Crystal record: SrCaZr2N4 (Imma)

This crystal was derived from CaZrN2 (R-3m) by rearranging the Ca and Zr atoms into a pattern of space group C2/m, then replacing 50% of the Ca by Sr in an ordered pattern.

Method
We optimised the atoms and lattice with plane-wave r2SCAN in our DFT code, keeping the symmetry. For comparison we relaxed it with PBEsol (our DFT code), the machine-learned potential MACE-MPA-0 and the hybrid HSE06 (our DFT code).

Computing times, on virtual CPUs of a shared AMD EPYC server
Method | k-points | One run
r2SCAN (our DFT code) | 6×6×6 | 1.7 min on 1 CPU
r2SCAN (VASP) | 6×6×6 | not given
PBEsol (our DFT code) | 6×6×6 | 76 s on 1 CPU
r2SCAN-L (VASP) | 6×6×6 | not given
r2SCAN (our DFT code, second run) | 6×6×6 | 47 s on 1 CPU
HSE06 (our DFT code) | 6×6×6 | 72 s on 8 CPUs
HSE03+SOC (our DFT code) | 6×6×6 | 6.3 min on 16 CPUs
MACE-MPA-0 | n/a | under 1 s on 1 CPU
One run is the wall time to compute the 16-atom cell from scratch, at fixed geometry with those k-points, plus any analysis of its bands, orbitals and charges, which differs between methods.

A machine-learned potential finds that this structure, once disturbed, distorts and gains at least 69 meV per atom. HSE06 tends to make a metal's bands too wide and its moments too large, so a GGA is often nearer to measurement. The density of states is a broadened average over interpolated bands, and can be 20% or more from the value at the Fermi level itself.

Structure
Orthorhombic, Imma (No. 74), with a = 6.762 Å, b = 9.614 Å, c = 6.863 Å
N 4e (0, 3/4, 0.042), 4e (0, 1/4, 0.513), 8g (1/4, 0.013, 3/4)
Sr 4a (0, 0, 0)
Zr 4b (0, 0, 1/2), 4d (1/4, 1/4, 3/4)
Ca 4c (1/4, 1/4, 1/4)

Stability
At 0 K, PBEsol finds a vibration that is very soft or unstable.

Properties
Property | Method and value
Formation energy (eV/atom) | r2SCAN gives −1.399, PBEsol gives −1.321, MACE-MPA-0 gives −1.216, HSE06 gives −1.216
Volume per atom (Å³) | r2SCAN gives 13.94, PBEsol gives 13.60, MACE-MPA-0 gives 14.08, HSE06 gives 13.82
Density of states within 0.4 eV of E_F (states/eV per atom) | r2SCAN gives 0.15, PBEsol gives 0.19

It has no band gap in r2SCAN, and the states at the Fermi level are mainly N p and Zr d.